Crystal record: SnSbCl (P3m1)

This crystal was built from SnPBr (P3m1; itself made from SnSe2 by substitution) by replacing Br by Cl, then replacing P by Sb.

Method
We optimised the atoms and lattice with plane-wave PBE+D3(BJ) in VASP, keeping the symmetry. We then ran r2SCAN+rVV10 (VASP) on the result.

Computing times, on virtual CPUs of a shared server
Method | k-points | One run
PBE+D3(BJ) (VASP) | 12×12×7 | 86 s on 1 CPU
r2SCAN+rVV10 (VASP) | 12×12×7 | 9.4 min on 1 CPU
One run is the wall time to compute the 3-atom cell from scratch, at fixed geometry with those k-points, plus any analysis of its bands, orbitals and charges, which differs between methods.

A machine-learned potential finds that this structure, once disturbed, distorts and gains at least 144 meV per atom. The density of states is a broadened average over interpolated bands, and can be 20% or more from the value at the Fermi level itself. The orbitals' densities at the program's own Fermi level add up to more than the PBE+D3(BJ) density of states. Two such values in three are over 10% too low, and some by half. The Fermi velocity is from interpolated bands, which at times puts it 10 to 20% too low.

Structure
The crystal is trigonal (P3m1). Its primitive cell in JSON:
{"lattice_angstrom": [[4.3434, 0.0, 0.0], [-2.1717, 3.7615, 0.0], [0.0, 0.0, 5.4955]], "species": ["Sb", "Cl", "Sn"], "fractional": [[0.0, 0.0, 0.7267], [0.6667, 0.3333, 0.3093], [0.3333, 0.6667, 0.964]]}

Properties
Property | Method and value
Formation energy (eV/atom) | PBE+D3(BJ) gives −0.214
Volume per atom (Å³) | PBE+D3(BJ) gives 29.93
Density of states at E_F (states/eV per atom) | PBE+D3(BJ) gives 0.24, r2SCAN+rVV10 gives 0.17
Mean Fermi velocity (10⁵ m/s) | PBE+D3(BJ) gives 3.2, r2SCAN+rVV10 gives 3.2

It has no band gap in PBE+D3(BJ), and the states at the Fermi level are mainly Sb p, Cl p and Sn p.

Stability
At 0 K, local-orbital rev-vdW-DF2 in the program CP2K finds it unstable against strain.